Relaxed structures: Ca4O3F2

In Ca4O3F2, one O atom in 9 (6-fold site) was replaced by N, S or Cl. All runs used one cell of 27 atoms, in which the atoms and the lattice relaxed.

Ca4O3F2 (C2/m), relaxed in HSE06:
{"group": "C2/m", "cell": {"a": 11.403, "b": 3.375, "c": 8.607, "beta": 123.41}, "sites": [["Ca", "4i", 0.0928, 0.5, 0.8924], ["Ca", "4i", 0.2292, 0, 0.2935], ["F", "4i", 0.1326, 0.5, 0.3803], ["O", "2a", 0, 0, 0], ["O", "4i", 0.1997, 0, 0.814]]}

Ca4O3F2 (C2/m), relaxed in r2SCAN+D3(BJ)-ATM:
{"group": "C2/m", "cell": {"a": 11.342, "b": 3.362, "c": 8.579, "beta": 123.73}, "sites": [["Ca", "4i", 0.0921, 0.5, 0.8918], ["Ca", "4i", 0.2306, 0, 0.295], ["F", "4i", 0.133, 0.5, 0.3802], ["O", "2a", 0, 0, 0], ["O", "4i", 0.198, 0, 0.8127]]}

N substituting for O (6-fold site) in Ca4O3F2 (C2/m), 1 in 9, spin-polarized, relaxed in HSE06:
{"group": "C2/m", "cell": {"a": 11.526, "b": 10.101, "c": 8.657, "beta": 123.7}, "sites": [["Ca", "4i", 0.0939, 0.5, 0.8938], ["Ca", "4i", 0.235, 0, 0.2993], ["Ca", "8j", 0.0944, 0.1667, 0.8874], ["Ca", "8j", 0.2262, 0.3323, 0.2916], ["F", "4i", 0.1298, 0.5, 0.3762], ["F", "8j", 0.134, 0.1666, 0.3823], ["N", "2a", 0, 0, 0], ["O", "4g", 0, 0.3305, 0], ["O", "4i", 0.2029, 0, 0.8134], ["O", "8j", 0.1992, 0.3329, 0.814]]}

N substituting for O (6-fold site) in Ca4O3F2 (C2/m), 1 in 9, spin-polarized, relaxed in PBEsol:
{"group": "C2/m", "cell": {"a": 11.423, "b": 10.031, "c": 8.603, "beta": 123.71}, "sites": [["Ca", "4i", 0.0939, 0.5, 0.8936], ["Ca", "4i", 0.2342, 0, 0.2995], ["Ca", "8j", 0.0936, 0.1666, 0.8877], ["Ca", "8j", 0.2265, 0.3324, 0.2922], ["F", "4i", 0.1297, 0.5, 0.3761], ["F", "8j", 0.1338, 0.1667, 0.3826], ["N", "2a", 0, 0, 0], ["O", "4g", 0, 0.3308, 0], ["O", "4i", 0.2027, 0, 0.8137], ["O", "8j", 0.1994, 0.3329, 0.8144]]}

N substituting for O (6-fold site) in Ca4O3F2 (C2/m), 1 in 9, spin-polarized, relaxed in r2SCAN:
{"group": "C2/m", "cell": {"a": 11.501, "b": 10.085, "c": 8.653, "beta": 123.93}, "sites": [["Ca", "4i", 0.0934, 0.5, 0.8935], ["Ca", "4i", 0.2361, 0, 0.3007], ["Ca", "8j", 0.0936, 0.1666, 0.8871], ["Ca", "8j", 0.2273, 0.3323, 0.2928], ["F", "4i", 0.1304, 0.5, 0.3756], ["F", "8j", 0.1346, 0.1665, 0.3821], ["N", "2a", 0, 0, 0], ["O", "4g", 0, 0.3304, 0], ["O", "4i", 0.2018, 0, 0.8127], ["O", "8j", 0.1982, 0.3329, 0.8133]]}

N substituting for O (6-fold site) in Ca4O3F2 (C2/m), 1 in 9, spin-polarized, relaxed in r2SCAN+D3(BJ)-ATM:
{"group": "C2/m", "cell": {"a": 11.459, "b": 10.056, "c": 8.632, "beta": 124.0}, "sites": [["Ca", "4i", 0.0933, 0.5, 0.8935], ["Ca", "4i", 0.2367, 0, 0.3013], ["Ca", "8j", 0.0933, 0.1666, 0.887], ["Ca", "8j", 0.228, 0.3323, 0.2934], ["F", "4i", 0.1303, 0.5, 0.3756], ["F", "8j", 0.1345, 0.1665, 0.3822], ["N", "2a", 0, 0, 0], ["O", "4g", 0, 0.3304, 0], ["O", "4i", 0.201, 0, 0.812], ["O", "8j", 0.1975, 0.333, 0.8127]]}

S substituting for O (6-fold site) in Ca4O3F2 (C2/m), 1 in 9, relaxed in HSE06:
{"group": "C2/m", "cell": {"a": 11.744, "b": 10.258, "c": 8.715, "beta": 123.97}, "sites": [["Ca", "4i", 0.0967, 0.5, 0.9004], ["Ca", "4i", 0.2498, 0.5, 0.686], ["Ca", "8j", 0.0961, 0.1741, 0.8765], ["Ca", "8j", 0.2199, 0.3316, 0.2871], ["F", "4i", 0.1245, 0.5, 0.3701], ["F", "8j", 0.1379, 0.1672, 0.3868], ["O", "4g", 0, 0.3373, 0], ["O", "4i", 0.2047, 0, 0.8105], ["O", "8j", 0.1992, 0.3333, 0.8131], ["S", "2a", 0, 0, 0]]}

S substituting for O (6-fold site) in Ca4O3F2 (C2/m), 1 in 9, relaxed in PBEsol:
{"group": "C2/m", "cell": {"a": 11.655, "b": 10.182, "c": 8.66, "beta": 124.07}, "sites": [["Ca", "4i", 0.0968, 0.5, 0.9003], ["Ca", "4i", 0.25, 0, 0.3145], ["Ca", "8j", 0.0957, 0.1741, 0.8763], ["Ca", "8j", 0.2201, 0.3316, 0.2874], ["F", "4i", 0.1246, 0.5, 0.3693], ["F", "8j", 0.1378, 0.1667, 0.3865], ["O", "4g", 0, 0.3371, 0], ["O", "4i", 0.2041, 0, 0.8103], ["O", "8j", 0.1998, 0.3336, 0.8138], ["S", "2a", 0, 0, 0]]}

S substituting for O (6-fold site) in Ca4O3F2 (C2/m), 1 in 9, relaxed in r2SCAN:
{"group": "C2/m", "cell": {"a": 11.721, "b": 10.245, "c": 8.71, "beta": 124.21}, "sites": [["Ca", "4i", 0.0965, 0.5, 0.9001], ["Ca", "4i", 0.2489, 0.5, 0.6845], ["Ca", "8j", 0.0951, 0.1743, 0.8757], ["Ca", "8j", 0.221, 0.3316, 0.2881], ["F", "4i", 0.1252, 0.5, 0.3687], ["F", "8j", 0.1385, 0.1668, 0.3865], ["O", "4g", 0, 0.3371, 0], ["O", "4i", 0.2032, 0, 0.8095], ["O", "8j", 0.1985, 0.3336, 0.8125], ["S", "2a", 0, 0, 0]]}

S substituting for O (6-fold site) in Ca4O3F2 (C2/m), 1 in 9, relaxed in r2SCAN+D3(BJ)-ATM:
{"group": "C2/m", "cell": {"a": 11.678, "b": 10.213, "c": 8.688, "beta": 124.3}, "sites": [["Ca", "4i", 0.0966, 0.5, 0.9001], ["Ca", "4i", 0.2483, 0.5, 0.6838], ["Ca", "8j", 0.0947, 0.1743, 0.8754], ["Ca", "8j", 0.2216, 0.3316, 0.2886], ["F", "4i", 0.1251, 0.5, 0.3684], ["F", "8j", 0.1384, 0.1667, 0.3866], ["O", "4g", 0, 0.3369, 0], ["O", "4i", 0.2022, 0, 0.8087], ["O", "8j", 0.1979, 0.3338, 0.8119], ["S", "2a", 0, 0, 0]]}

Cl substituting for O (6-fold site) in Ca4O3F2 (C2/m), 1 in 9, spin-polarized, relaxed in HSE06:
{"group": "C2/m", "cell": {"a": 11.772, "b": 10.234, "c": 8.862, "beta": 125.38}, "sites": [["Ca", "4i", 0.0958, 0.5, 0.9005], ["Ca", "4i", 0.2182, 0.5, 0.6609], ["Ca", "8j", 0.0945, 0.177, 0.8741], ["Ca", "8j", 0.2262, 0.3307, 0.2889], ["Cl", "2a", 0, 0, 0], ["F", "4i", 0.1344, 0.5, 0.3544], ["F", "8j", 0.1435, 0.162, 0.3788], ["O", "4g", 0, 0.333, 0], ["O", "4i", 0.1963, 0, 0.8093], ["O", "8j", 0.2051, 0.3329, 0.8245]]}

Cl substituting for O (6-fold site) in Ca4O3F2 (C2/m), 1 in 9, spin-polarized, relaxed in PBEsol:
{"group": "C2/m", "cell": {"a": 11.679, "b": 10.153, "c": 8.797, "beta": 125.38}, "sites": [["Ca", "4i", 0.0963, 0.5, 0.9016], ["Ca", "4i", 0.2214, 0.5, 0.6634], ["Ca", "8j", 0.0937, 0.1771, 0.8729], ["Ca", "8j", 0.2268, 0.3308, 0.2903], ["Cl", "2a", 0, 0, 0], ["F", "4i", 0.1328, 0.5, 0.3552], ["F", "8j", 0.1447, 0.1605, 0.3784], ["O", "4g", 0, 0.3328, 0], ["O", "4i", 0.1961, 0, 0.8085], ["O", "8j", 0.2055, 0.3338, 0.8253]]}

Cl substituting for O (6-fold site) in Ca4O3F2 (C2/m), 1 in 9, spin-polarized, relaxed in r2SCAN:
{"group": "C2/m", "cell": {"a": 11.741, "b": 10.217, "c": 8.849, "beta": 125.58}, "sites": [["Ca", "4i", 0.0959, 0.5, 0.9004], ["Ca", "4i", 0.2181, 0.5, 0.6603], ["Ca", "8j", 0.0933, 0.1772, 0.8733], ["Ca", "8j", 0.2278, 0.3307, 0.2905], ["Cl", "2a", 0, 0, 0], ["F", "4i", 0.1346, 0.5, 0.3539], ["F", "8j", 0.1451, 0.1611, 0.3789], ["O", "4g", 0, 0.3328, 0], ["O", "4i", 0.1947, 0, 0.8078], ["O", "8j", 0.2048, 0.3333, 0.8247]]}

Cl substituting for O (6-fold site) in Ca4O3F2 (C2/m), 1 in 9, spin-polarized, relaxed in r2SCAN+D3(BJ)-ATM:
{"group": "C2/m", "cell": {"a": 11.698, "b": 10.185, "c": 8.827, "beta": 125.68}, "sites": [["Ca", "4i", 0.0959, 0.5, 0.9006], ["Ca", "4i", 0.2174, 0.5, 0.6596], ["Ca", "8j", 0.0928, 0.1772, 0.8729], ["Ca", "8j", 0.2287, 0.3307, 0.2913], ["Cl", "2a", 0, 0, 0], ["F", "4i", 0.1346, 0.5, 0.3536], ["F", "8j", 0.1453, 0.1609, 0.3791], ["O", "4g", 0, 0.3327, 0], ["O", "4i", 0.1936, 0, 0.8067], ["O", "8j", 0.2042, 0.3335, 0.8242]]}
